C9H3F2NO2S (C2/c)

This crystal was modelled from C9H3Cl2NO2S (C2/c) by replacing Cl by F.

r2SCAN+D3(BJ): meta-GGA DFT (our DFT code), gave the structure
HSE06+D3(BJ): hybrid DFT (our DFT code), relaxed for itself

Computing times, on virtual CPUs of a shared Intel Xeon server
Method | k-points | One run
r2SCAN+D3(BJ) (our DFT code) | 4×4×1 | 2.9 min on 2 CPUs
r2SCAN+D3(BJ) (VASP) | 4×4×1 | not given
r2SCAN+D4 (our DFT code) | 4×4×1 | 2.5 min on 8 CPUs
mTASK (VASP) | 4×4×1 | not given
HSE12 (our DFT code) | 3×3×1 | 2.3 min on 4 CPUs
HSE06+D3(BJ) (our DFT code) | 3×3×1 | 3.7 min on 4 CPUs
One run is the wall time to compute the 72-atom cell from scratch, at fixed geometry with those k-points, plus any analysis of its bands, orbitals and charges, which differs between methods. Semilocal runs correct the energies, forces and stresses of HSE12 (our DFT code) and HSE06+D3(BJ) (our DFT code) for a coarse k-mesh, and a single run's time leaves them out.

The formation energy's elemental references include diamond-cubic C and the S8 molecule. HSE06+D3(BJ) (our DFT code): In tests on layered crystals, this functional made a layer's own lattice about 1% too small, and put the layers about 3% too close. The HSE06+D3(BJ) k-mesh is coarse, which can put its gap about 0.05 eV off.

data_C9H3F2NO2S
_symmetry_space_group_name_H-M 'C2/c'
_symmetry_Int_Tables_number 15
_cell_length_a 17.611
_cell_length_b 5.684
_cell_length_c 17.733
_cell_angle_alpha 90
_cell_angle_beta 110.23
_cell_angle_gamma 90
loop_
_atom_site_label
_atom_site_fract_x
_atom_site_fract_y
_atom_site_fract_z
H1 0.1386 0.3372 0.1476
H2 0.4999 0.1429 0.1143
H3 0.2617 0.3531 0.0828
C1 0.1128 0.1668 0.1274
C2 0.1201 0.032 0.0668
C3 0.0783 0.1849 0.5572
C4 0.0384 0.2142 0.6101
C5 0.1628 0.0665 0.4618
C6 0.2055 0.0165 0.4112
C7 0.2058 0.1817 0.3542
C8 0.1625 0.3877 0.3494
C9 0.1221 0.2815 0.4527
N1 0.1223 0.436 0.3973
O1 0.1633 0.0966 0.0188
O2 0.0791 0.6522 0.0001
S1 0.0537 0.0254 0.1724
F1 0.247 0.1436 0.3047
F2 0.3394 0.0481 0.2062

At 0 K, rVV10 in our DFT code finds no imaginary vibration at the zone centre.

Property | Method and value
Band gap (eV) | r2SCAN+D3(BJ) gives 2.95, HSE06+D3(BJ) gives 3.79
Formation energy (eV/atom) | r2SCAN+D3(BJ) gives −0.331, HSE06+D3(BJ) gives −0.296
Volume per atom (Å³) | r2SCAN+D3(BJ) gives 11.57, HSE06+D3(BJ) gives 11.96

In r2SCAN+D3(BJ) the gap is nearly direct; the valence edge is mainly C p and O p; the conduction edge is mainly C p and N p.